Relaxed structures: TaNbAsP

In TaNbAsP, one Nb atom in 9 was replaced by Zr or Hf. All runs used one cell of 36 atoms, in which the atoms and the lattice relaxed.

Zr substituting for Nb in TaNbAsP (Imm2), 1 in 9, relaxed in PBEsol (VASP):
{"group": "Imm2", "cell": {"a": 10.074, "b": 10.211, "c": 11.49}, "sites": [["As", "2a", 0, 0, 0.7496], ["As", "4c", 0.1665, 0.5, 0.2489], ["As", "4d", 0, 0.3329, 0.7491], ["As", "8e", 0.1698, 0.1687, 0.2508], ["Nb", "4c", 0.1658, 0.5, 0.6622], ["Nb", "4d", 0, 0.3327, 0.163], ["Nb", "8e", 0.166, 0.1659, 0.6623], ["P", "2b", 0, 0.5, 0.4985], ["P", "4c", 0.1691, 0, 0.997], ["P", "4d", 0, 0.1659, 0.4983], ["P", "8e", 0.166, 0.3327, 0.9993], ["Ta", "2b", 0, 0.5, 0.921], ["Ta", "4c", 0.1679, 0, 0.4219], ["Ta", "4d", 0, 0.1672, 0.9201], ["Ta", "8e", 0.1665, 0.3337, 0.421], ["Zr", "2a", 0, 0, 0.1636]]}

Hf substituting for Nb in TaNbAsP (Imm2), 1 in 9, relaxed in PBEsol (VASP):
{"group": "Imm2", "cell": {"a": 10.07, "b": 10.204, "c": 11.483}, "sites": [["As", "2a", 0, 0, 0.7498], ["As", "4c", 0.1664, 0.5, 0.2489], ["As", "4d", 0, 0.3328, 0.7492], ["As", "8e", 0.1693, 0.1683, 0.2505], ["Hf", "2a", 0, 0, 0.1634], ["Nb", "4c", 0.1657, 0.5, 0.6622], ["Nb", "4d", 0, 0.3324, 0.1627], ["Nb", "8e", 0.1662, 0.166, 0.6624], ["P", "2b", 0, 0.5, 0.4985], ["P", "4c", 0.1687, 0, 0.9977], ["P", "4d", 0, 0.1661, 0.4984], ["P", "8e", 0.1662, 0.3329, 0.9991], ["Ta", "2b", 0, 0.5, 0.921], ["Ta", "4c", 0.1674, 0, 0.4218], ["Ta", "4d", 0, 0.1673, 0.9204], ["Ta", "8e", 0.1666, 0.3336, 0.4209]]}
